Crystal record: TiRuRhAl (F-43m)

The starting structure is a calculated one from the Alexandria database (agm002327988).

How was it computed?
We optimised the atoms and lattice with plane-wave r2SCAN in VASP, keeping the symmetry. We then ran the hybrid HSE06 (VASP) on the result. For comparison we relaxed it with PBEsol (VASP).

Computing times, on virtual CPUs of a shared Intel Xeon server
Method | k-points | One run
r2SCAN (VASP) | 10×10×10 | 1.9 min on 1 CPU
PBEsol (VASP) | 10×10×10 | 22 s on 1 CPU
r2SCAN+SOC (VASP) | 10×10×10 | 12 min on 1 CPU
MS2 (VASP) | 10×10×10 | 1.9 min on 1 CPU
mTASK (VASP) | 10×10×10 | 14 min on 1 CPU
HSE06 (VASP) | 8×8×8 | 7.4 min on 6 CPUs
RPA@r2SCAN (VASP) | n/a | 35 min on 8 CPUs
One run is the wall time to compute the 4-atom cell from scratch, at fixed geometry with those k-points, plus any analysis of its bands, orbitals and charges, which differs between methods. HSE06 (VASP) takes its exact exchange from every second k-point along each axis. The RPA's time for a cell covers about twenty starts of its program, on the primitive cell and several k-meshes, which count as one run.

The thermal expansion is from quasi-harmonic theory to first order, for the perfect crystal. Against 74 measured crystals, r2SCAN's mean coefficient was typically 10% off, and one time in ten 30% or more. PBEsol's was no worse, at 9% and 21%. The phonons were computed in supercells, with k-meshes of their own and a smearing of 0.3 eV. r2SCAN finds a gap in TiRuRhAl, but PBEsol had decided which cells count as metals. The learned potential's expansion is only a rough guide: typically 10% off PBEsol's, and at times a third or more. A metal's electrons add a small part, which the learned potential leaves out.

Where are the atoms?
The crystal is cubic (F-43m). Its primitive cell in POSCAR format:
TiRuRhAl
1.0
0 3.0257 3.0257
3.0257 0 3.0257
3.0257 3.0257 0
Al Ti Ru Rh
1 1 1 1
Direct
0.5 0.5 0.5
0 0 0
0.75 0.75 0.75
0.25 0.25 0.25

What is known of its stability?
At 0 K, r2SCAN finds no imaginary vibration at the zone centre. The RPA's numerical error is about 5 meV per atom in a crystal with a clear gap and 15 in one without, or at times three times that, so it doesn't resolve smaller differences. In RPA@r2SCAN (VASP), at the r2SCAN geometry, this crystal's formation energy from the elements is −0.983 eV/atom.

What does the calculation predict?
Method | Band gap (eV) | Formation energy (eV/atom) | Volume per atom (Å³) | Mean linear thermal expansion coefficient at 300 K (10⁻⁶/K)
r2SCAN | 0.08 | −1.063 | 13.85 | 6.69
HSE06 | 0.54 | n/a | n/a | n/a
PBEsol | 0.00 | −0.957 | 13.64 | 6.96

The r2SCAN gap is so narrow that the bands may be crossed or inverted.